Relaxed structures: CdSnO3

In CdSnO3, one Cd atom in 8 was replaced by Be, Gd or Er. All runs used one cell of 40 atoms, in which the atoms and the lattice relaxed.

CdSnO3 (R-3), relaxed in GAM (VASP):
{"group": "R-3", "cell": {"a": 5.578, "c": 15.447}, "sites": [["Cd", "6c", 0, 0, 0.134], ["O", "18f", 0.0196, 0.6348, 0.9246], ["Sn", "6c", 0, 0, 0.3455]]}

Be substituting for Cd in CdSnO3 (R-3), 1 in 8, relaxed in PBEsol (our DFT code):
{"group": "R3", "cell": {"a": 10.855, "c": 15.104}, "sites": [["Be", "3a", 0, 0, 0.0752], ["Cd", "3a", 0, 0, 0.8646], ["Cd", "9b", 0.0028, 0.5038, 0.1356], ["Cd", "9b", 0.0095, 0.5057, 0.8668], ["O", "9b", 0.007, 0.1529, 0.0686], ["O", "9b", 0.0086, 0.6948, 0.0805], ["O", "9b", 0.016, 0.1596, 0.7454], ["O", "9b", 0.0229, 0.3487, 0.5947], ["O", "9b", 0.0236, 0.8459, 0.5922], ["O", "9b", 0.1494, 0.6784, 0.5861], ["O", "9b", 0.1585, 0.1452, 0.2645], ["O", "9b", 0.1797, 0.4828, 0.0822], ["Sn", "3a", 0, 0, 0.3463], ["Sn", "3a", 0, 0, 0.6551], ["Sn", "9b", 0.0028, 0.5046, 0.6566], ["Sn", "9b", 0.1681, 0.8319, 0.6797]]}

Be substituting for Cd in CdSnO3 (R-3), 1 in 8, relaxed in GAM (VASP):
{"group": "R3", "cell": {"a": 11.036, "c": 15.618}, "sites": [["Be", "3a", 0, 0, 0.0735], ["Cd", "3a", 0, 0, 0.8625], ["Cd", "9b", 0.003, 0.5042, 0.1363], ["Cd", "9b", 0.0132, 0.5074, 0.8661], ["O", "9b", 0.006, 0.1528, 0.0675], ["O", "9b", 0.0079, 0.6949, 0.0785], ["O", "9b", 0.0168, 0.1602, 0.7432], ["O", "9b", 0.0231, 0.8461, 0.5936], ["O", "9b", 0.0235, 0.3501, 0.5969], ["O", "9b", 0.1486, 0.6774, 0.5883], ["O", "9b", 0.1594, 0.1447, 0.2672], ["O", "9b", 0.18, 0.4829, 0.0808], ["Sn", "3a", 0, 0, 0.3461], ["Sn", "3a", 0, 0, 0.6546], ["Sn", "9b", 0.0029, 0.5045, 0.6575], ["Sn", "9b", 0.1673, 0.8316, 0.6787]]}

Be substituting for Cd in CdSnO3 (R-3), 1 in 8, relaxed in r2SCAN (our DFT code):
{"group": "R3", "cell": {"a": 10.839, "c": 15.175}, "sites": [["Be", "3a", 0, 0, 0.0755], ["Cd", "3a", 0, 0, 0.8636], ["Cd", "9b", 0.003, 0.5041, 0.1365], ["Cd", "9b", 0.0105, 0.5059, 0.8659], ["O", "9b", 0.0065, 0.1528, 0.0682], ["O", "9b", 0.0082, 0.6947, 0.0796], ["O", "9b", 0.0165, 0.1601, 0.7447], ["O", "9b", 0.0232, 0.8461, 0.5929], ["O", "9b", 0.0233, 0.3494, 0.5956], ["O", "9b", 0.1488, 0.6778, 0.5869], ["O", "9b", 0.1589, 0.1454, 0.2654], ["O", "9b", 0.1801, 0.4832, 0.0814], ["Sn", "3a", 0, 0, 0.3459], ["Sn", "3a", 0, 0, 0.6554], ["Sn", "9b", 0.0029, 0.5046, 0.6569], ["Sn", "9b", 0.1678, 0.8318, 0.6793]]}

Be substituting for Cd in CdSnO3 (R-3), 1 in 8, relaxed in HSE06 (our DFT code):
{"group": "R3", "cell": {"a": 10.815, "c": 15.249}, "sites": [["Be", "3a", 0, 0, 0.0731], ["Cd", "3a", 0, 0, 0.8636], ["Cd", "9b", 0.0027, 0.5043, 0.1359], ["Cd", "9b", 0.0104, 0.5064, 0.8665], ["O", "9b", 0.006, 0.1525, 0.0669], ["O", "9b", 0.0076, 0.6947, 0.079], ["O", "9b", 0.0166, 0.1605, 0.7438], ["O", "9b", 0.0225, 0.3494, 0.5963], ["O", "9b", 0.0233, 0.8466, 0.5934], ["O", "9b", 0.1486, 0.6775, 0.5873], ["O", "9b", 0.159, 0.1467, 0.2674], ["O", "9b", 0.1799, 0.483, 0.0814], ["Sn", "3a", 0, 0, 0.3465], ["Sn", "3a", 0, 0, 0.6558], ["Sn", "9b", 0.0029, 0.5046, 0.6575], ["Sn", "9b", 0.1678, 0.8318, 0.6784]]}

Gd substituting for Cd in CdSnO3 (R-3), 1 in 8, spin-polarized, relaxed in PBEsol (our DFT code):
{"group": "R3", "cell": {"a": 11.017, "c": 15.067}, "sites": [["Cd", "3a", 0, 0, 0.8655], ["Cd", "9b", 0.1665, 0.8304, 0.4661], ["Cd", "9b", 0.1696, 0.34, 0.2014], ["Gd", "3a", 0, 0, 0.1395], ["O", "9b", 0.009, 0.188, 0.0759], ["O", "9b", 0.0107, 0.6946, 0.077], ["O", "9b", 0.0154, 0.1566, 0.7431], ["O", "9b", 0.0249, 0.3495, 0.5897], ["O", "9b", 0.0282, 0.8512, 0.5882], ["O", "9b", 0.1513, 0.677, 0.5889], ["O", "9b", 0.1528, 0.1401, 0.2567], ["O", "9b", 0.1797, 0.0263, 0.4111], ["Sn", "3a", 0, 0, 0.3527], ["Sn", "3a", 0, 0, 0.6543], ["Sn", "9b", 0.001, 0.5003, 0.3444], ["Sn", "9b", 0.166, 0.8324, 0.9868]]}

Gd substituting for Cd in CdSnO3 (R-3), 1 in 8, spin-polarized, relaxed in GAM (VASP):
{"group": "R3", "cell": {"a": 11.21, "c": 15.555}, "sites": [["Cd", "3a", 0, 0, 0.8657], ["Cd", "9b", 0.1666, 0.8307, 0.4666], ["Cd", "9b", 0.1702, 0.3413, 0.2011], ["Gd", "3a", 0, 0, 0.1397], ["O", "9b", 0.0085, 0.1874, 0.074], ["O", "9b", 0.0099, 0.6941, 0.0748], ["O", "9b", 0.0164, 0.1577, 0.7416], ["O", "9b", 0.0249, 0.3502, 0.5919], ["O", "9b", 0.0283, 0.8522, 0.5908], ["O", "9b", 0.1502, 0.6764, 0.5907], ["O", "9b", 0.154, 0.1398, 0.2575], ["O", "9b", 0.1784, 0.0267, 0.4091], ["Sn", "3a", 0, 0, 0.3508], ["Sn", "3a", 0, 0, 0.6557], ["Sn", "9b", 0.0006, 0.4999, 0.344], ["Sn", "9b", 0.1659, 0.8322, 0.9874]]}

Gd substituting for Cd in CdSnO3 (R-3), 1 in 8, spin-polarized, relaxed in r2SCAN (our DFT code):
{"group": "R3", "cell": {"a": 11.01, "c": 15.133}, "sites": [["Cd", "3a", 0, 0, 0.8648], ["Cd", "9b", 0.1665, 0.8305, 0.4667], ["Cd", "9b", 0.1699, 0.341, 0.2008], ["Gd", "3a", 0, 0, 0.1392], ["O", "9b", 0.0088, 0.1888, 0.0754], ["O", "9b", 0.01, 0.6945, 0.0762], ["O", "9b", 0.0158, 0.157, 0.7423], ["O", "9b", 0.025, 0.3503, 0.5906], ["O", "9b", 0.0287, 0.8522, 0.589], ["O", "9b", 0.1509, 0.6767, 0.5899], ["O", "9b", 0.1533, 0.1405, 0.2573], ["O", "9b", 0.179, 0.0266, 0.4103], ["Sn", "3a", 0, 0, 0.3519], ["Sn", "3a", 0, 0, 0.6548], ["Sn", "9b", 0.001, 0.5001, 0.3441], ["Sn", "9b", 0.1658, 0.832, 0.9871]]}

Gd substituting for Cd in CdSnO3 (R-3), 1 in 8, spin-polarized, relaxed in HSE06 (our DFT code):
{"group": "R3", "cell": {"a": 10.987, "c": 15.188}, "sites": [["Cd", "3a", 0, 0, 0.8654], ["Cd", "9b", 0.1664, 0.8304, 0.4662], ["Cd", "9b", 0.1701, 0.3418, 0.2014], ["Gd", "3a", 0, 0, 0.1395], ["O", "9b", 0.0086, 0.1882, 0.0748], ["O", "9b", 0.0096, 0.6941, 0.0753], ["O", "9b", 0.0159, 0.1576, 0.7418], ["O", "9b", 0.0246, 0.3504, 0.5915], ["O", "9b", 0.0285, 0.8522, 0.5898], ["O", "9b", 0.1508, 0.6763, 0.5905], ["O", "9b", 0.1537, 0.1406, 0.2575], ["O", "9b", 0.1786, 0.0264, 0.4094], ["Sn", "3a", 0, 0, 0.3511], ["Sn", "3a", 0, 0, 0.6555], ["Sn", "9b", 0.0008, 0.4998, 0.3437], ["Sn", "9b", 0.1657, 0.8319, 0.9875]]}

Er substituting for Cd in CdSnO3 (R-3), 1 in 8, spin-polarized, relaxed in PBEsol (our DFT code):
{"group": "R3", "cell": {"a": 10.994, "c": 15.038}, "sites": [["Cd", "3a", 0, 0, 0.8662], ["Cd", "9b", 0.1666, 0.831, 0.4664], ["Cd", "9b", 0.1689, 0.8308, 0.2009], ["Er", "3a", 0, 0, 0.1405], ["O", "9b", 0.0095, 0.1869, 0.0753], ["O", "9b", 0.0108, 0.694, 0.077], ["O", "9b", 0.0156, 0.1568, 0.7434], ["O", "9b", 0.0246, 0.349, 0.5895], ["O", "9b", 0.0275, 0.8505, 0.5887], ["O", "9b", 0.1506, 0.6771, 0.5884], ["O", "9b", 0.153, 0.1396, 0.2566], ["O", "9b", 0.1795, 0.0263, 0.4113], ["Sn", "3a", 0, 0, 0.3519], ["Sn", "3a", 0, 0, 0.6545], ["Sn", "9b", 0.0003, 0.4998, 0.3448], ["Sn", "9b", 0.1661, 0.8327, 0.9868]]}

Er substituting for Cd in CdSnO3 (R-3), 1 in 8, spin-polarized, relaxed in HSE06 (our DFT code):
{"group": "R3", "cell": {"a": 10.975, "c": 15.143}, "sites": [["Cd", "3a", 0, 0, 0.866], ["Cd", "9b", 0.1665, 0.8308, 0.4665], ["Cd", "9b", 0.1701, 0.3411, 0.2015], ["Er", "3a", 0, 0, 0.1414], ["O", "9b", 0.0084, 0.1833, 0.0747], ["O", "9b", 0.0102, 0.6934, 0.0749], ["O", "9b", 0.0166, 0.1583, 0.7425], ["O", "9b", 0.0246, 0.3503, 0.592], ["O", "9b", 0.0285, 0.852, 0.5901], ["O", "9b", 0.1502, 0.6764, 0.5897], ["O", "9b", 0.1531, 0.139, 0.2559], ["O", "9b", 0.1793, 0.027, 0.4093], ["Sn", "3a", 0, 0, 0.3509], ["Sn", "3a", 0, 0, 0.6557], ["Sn", "9b", 0, 0.5014, 0.6539], ["Sn", "9b", 0.1664, 0.3335, 0.6776]]}
